Relaxed structures: AgCuGeSe3

In AgCuGeSe3, every Se atom was replaced by S or Te. Each began in the structure of AgCuGeSe3, and the atoms and the lattice relaxed within its symmetry.

AgCuGeS3 (Cm), held on the lattice of AgCuGeSe3, relaxed in PBE (GPAW):
{"group": "Cm", "cell": {"a": 13.486, "b": 4.112, "c": 5.858, "beta": 115.56}, "sites": [["Ag", "2a", 0.168, 0, 0.4168], ["Cu", "2a", 0.3084, 0.5, 0.1289], ["Ge", "2a", 0.0054, 0.5, 0.7243], ["S", "2a", 0.1715, 0.5, 0.7094], ["S", "2a", 0.3494, 0, 0.3371], ["S", "2a", 0.4973, 0.5, 0.9455]]}
